Crystal record: Na3MnIn2 (Fd-3m)

The starting structure is that of Na3AuIn2 (Fd-3m), with Au replaced by Mn.

Method
VASP relaxed the atoms and the lattice in PBE, with PBE PAW potentials (Na_pv, Mn_pv, In_d), a 520 eV cutoff, Gaussian smearing of 0.1 eV and 4×4×4 k-points along the computed cell's own vectors. The spins are collinear and spin–orbit coupling is left out, so no moment has an orbital part. An atom's moment is the part within a sphere round it, so the atoms' moments needn't add up to the cell's. In a test, such moments on V to Ni lay typically 0.2 to 0.4 μB from measured ordered moments. In a test, a search of spin orders like the one below ended with antiparallel spins for three in four known antiferromagnets, and with parallel ones for seven in eight ferromagnets.

Computing times, on virtual CPUs of a shared Intel Xeon server
Method | k-points | Work | Runs | Total CPU time
PBE (VASP) | 4×4×4 | 1 cell of 24 atoms, relaxed | 4 | 4.6 h
A total includes any relaxation, mostly from another method's geometry, and further runs for band edges, spin states, other properties or references, whose cells and meshes can differ.

The PBE formation energy is against the pure elements, each relaxed by the same method, and has no fitted corrections. In a test on known compounds, such values lay typically 0.05 eV per atom from measured enthalpies, and over 0.18 in one case of ten.

Structure
The crystal is cubic (Fd-3m). Its 24-atom cell in extended XYZ format, in Å:
24
Lattice="0 6.816 6.816 6.816 0 6.816 6.816 6.816 0" pbc="T T T"
Na 0.677 3.408 3.408
Na 6.816 10.901 6.816
Na 3.408 3.408 6.139
Na 6.816 6.816 10.901
Na 10.901 6.816 6.816
Na 6.139 3.408 3.408
Na 3.408 3.408 0.677
Na 6.816 6.816 2.731
Na 3.408 6.139 3.408
Na 2.731 6.816 6.816
Na 3.408 0.677 3.408
Na 6.816 2.731 6.816
Mn 5.112 5.112 8.52
Mn 5.112 8.52 5.112
Mn 8.52 5.112 5.112
Mn 8.52 8.52 8.52
In 5.69 5.69 5.69
In 5.69 7.942 7.942
In 11.35 11.35 11.35
In 7.942 7.942 5.69
In 9.098 9.098 11.35
In 7.942 5.69 7.942
In 9.098 11.35 9.098
In 11.35 9.098 9.098

Spin moments in μB, in the same order of atoms:
PBE: −0.01 −0.01 −0.01 −0.01 −0.01 −0.01 −0.01 −0.01 −0.01 −0.01 −0.01 −0.01 3.70 3.70 3.70 3.70 −0.05 −0.05 −0.05 −0.05 −0.05 −0.05 −0.05 −0.05

Results
Property | Method and value
Net spin moment of the 24-atom cell | PBE gives 14.79 μB
Formation energy | PBE gives 0.047 eV/atom
Volume | PBE gives 26.39 Å³ per atom

In PBE the state given has parallel spins, and no gap or one of under 0.1 eV. Its spins started with sizes of 4 μB on Mn. The crystal was first relaxed from a start with parallel spins, and two other patterns of signs were then tried at that geometry. The first state is the one given. The nearest other had antiparallel spins that don't cancel, with a net moment of 7.42 μB for this cell, and lay 9 meV per atom of Mn above it. So small a difference leaves the true order open. The relaxation kept the symmetry of the atoms and their starting spins. Any distortions of under 0.02 Å were then averaged out.

As the formation energy is positive, the crystal is unstable against its elements in this method.